Relaxed structures: Ge6SSe3Te2

One point defect at a time was put into Ge6SSe3Te2: Ge-on-Se antisite (site 1 of 3); Te vacancy (site 1 of 2); S interstitial. The perfect cell has 36 atoms. Its lattice was held, and the atoms relaxed.

Ge6SSe3Te2 (P1), relaxed in PBEsol:
36
Lattice="1.8217 4.0008 -7.7838 -8.7935 -2.0004 -0.0319 -1.8217 8.0016 7.7838" pbc="T T T"
Ge 1.79 3.973 -7.707
Se -7.317 4.018 -5.869
Ge -4.777 4.003 -5.35
S -1.711 3.999 -4.452
Ge 0.688 3.973 -3.861
Ge 0.688 7.974 -3.861
Te -5.017 2.012 -3.273
Te -5.017 6.013 -3.273
Ge -2.263 1.989 -2.801
Ge -2.263 5.989 -2.801
Se -8.268 0.017 -1.973
Se -8.268 4.018 -1.973
Se -8.268 8.019 -1.973
Ge -5.729 0.006 -1.313
Ge -5.729 4.006 -1.313
Ge -5.729 8.007 -1.313
Te -2.706 0.003 -0.615
Te -2.706 4.004 -0.615
Te -2.706 8.005 -0.615
Ge -0.032 3.973 0.077
Ge -0.032 7.974 0.077
Se -5.883 2.013 0.646
Se -5.883 6.014 0.646
Se -5.883 10.015 0.646
Ge -3.37 2.001 1.35
Ge -3.37 6.002 1.35
Ge -3.37 10.002 1.35
Se -9.139 4.018 1.915
Se -9.139 8.019 1.915
Ge -6.599 4.003 2.434
Ge -6.599 8.004 2.434
S -3.533 3.999 3.332
S -3.533 8 3.332
Ge -1.133 7.974 3.923
Te -6.839 6.013 4.511
Ge -4.085 5.989 4.983

A neutral Ge-on-Se antisite (site 1 of 3) in Ge6SSe3Te2 (P1), 36-atom cell, relaxed in PBEsol:
36
Lattice="1.8217 4.0008 -7.7838 -8.7935 -2.0004 -0.0319 -1.8217 8.0016 7.7838" pbc="T T T"
Ge -6.891 2.016 -7.687
Se -7.326 3.968 -5.885
Ge -4.777 3.977 -5.428
S -1.724 3.884 -4.418
Ge 0.679 3.966 -3.829
Te -5.043 1.984 -3.274
Te -5.036 6 -3.293
Ge -2.258 2.055 -2.765
Ge -2.275 6.079 -2.777
Se -8.253 -0.026 -1.985
Se -8.274 3.956 -1.998
Se -8.257 7.96 -2.003
Ge -5.679 0.037 -1.259
Ge -5.744 4.009 -1.307
Ge -5.748 8.087 -1.273
Te -2.723 -0.061 -0.583
Te -2.716 3.977 -0.605
Te -2.695 7.99 -0.609
Ge -0.034 3.996 0.086
Ge -0.026 8 0.083
Se -5.883 1.993 0.615
Se -5.874 6.018 0.639
Ge -5.933 9.982 0.627
Ge -3.359 2.055 1.356
Ge -3.357 6.08 1.376
Ge -3.438 10.053 1.362
Se -9.121 3.972 1.903
Se -9.158 7.963 1.877
Ge -6.568 4.039 2.424
Ge -6.683 8.059 2.352
S -3.553 3.908 3.324
S -3.492 7.943 3.333
Ge -1.126 3.988 3.922
Ge -1.112 7.993 3.952
Te -6.813 6.034 4.457
Ge -4.077 6.103 5.008

A neutral Te vacancy (site 1 of 2) in Ge6SSe3Te2 (P1), 36-atom cell, relaxed in PBEsol:
35
Lattice="1.8217 4.0008 -7.7838 -8.7935 -2.0004 -0.0319 -1.8217 8.0016 7.7838" pbc="T T T"
Ge -4.79 4.042 -5.363
S -1.72 4.066 -4.742
Ge 0.754 4.127 -3.938
Ge 0.758 7.985 -3.743
Te -5.054 1.936 -3.344
Te -5.039 5.938 -3.303
Ge -2.306 2.091 -2.697
Ge -2.271 6.032 -2.726
Se -8.227 0.01 -2.03
Se -8.234 3.917 -1.993
Se -8.236 7.907 -1.957
Ge -5.682 0.01 -1.3
Ge -5.726 3.987 -1.244
Ge -5.67 7.994 -1.223
Te -2.66 0.001 -0.743
Te -2.647 7.912 -0.645
Ge -8.77 -1.852 -0.022
Ge -8.715 6.081 0.045
Ge -0.927 4.245 0.179
Se -5.886 1.92 0.611
Se -5.773 5.86 0.591
Se -5.853 9.937 0.616
Ge -3.1 5.745 1.317
Ge -3.368 2.001 1.463
Ge -3.352 10.077 1.473
Se -9.169 0.03 1.809
Se -9.119 3.928 1.899
Se -9.115 7.962 1.871
Ge -6.523 3.937 2.426
Ge -6.566 7.984 2.473
S -3.602 3.683 3.333
S -3.614 8.419 3.45
Ge -1.14 8.207 3.947
Te -6.818 5.912 4.483
Ge -4.095 6.003 5.113

A neutral S interstitial in Ge6SSe3Te2 (P1), 36-atom cell, relaxed in PBEsol:
37
Lattice="1.8217 4.0008 -7.7838 -8.7935 -2.0004 -0.0319 -1.8217 8.0016 7.7838" pbc="T T T"
Se 1.138 5.981 -5.724
Ge -5.017 4.039 -5.305
S -2.501 4.152 -5.3
Ge -7.625 1.907 -4.026
S -1.247 3.863 -3.702
Te -5.072 6.032 -3.294
Te -4.832 2.062 -3.248
Ge -2.084 1.723 -2.676
Ge -2.284 6.135 -2.667
Se -8.268 8.024 -1.871
Se -8.223 0.008 -1.834
Se -8.264 4.029 -1.848
Ge -5.66 -0.007 -1.256
Ge -5.681 4.01 -1.241
Ge -5.704 7.996 -1.239
Te -2.723 4.12 -0.669
Te -2.713 -0.063 -0.562
Te -2.697 8.032 -0.614
Ge 0.014 3.997 -0.098
Ge -8.751 5.931 -0.091
Ge -8.773 9.898 -0.09
Se -5.966 2.095 0.578
Se -5.968 9.995 0.591
Se -5.916 6.04 0.652
Ge -3.374 2.135 1.27
Ge -3.493 10.025 1.333
Ge -3.352 5.97 1.354
Se -9.217 4.016 1.993
Se -9.117 8.015 1.996
Ge -6.61 3.986 2.471
Ge -6.562 7.97 2.477
S -3.603 4.084 3.226
S -3.484 7.951 3.381
Ge -1.152 3.953 3.75
Ge -1.029 7.917 3.806
Te -6.825 6.027 4.536
Ge -4.044 5.987 4.955
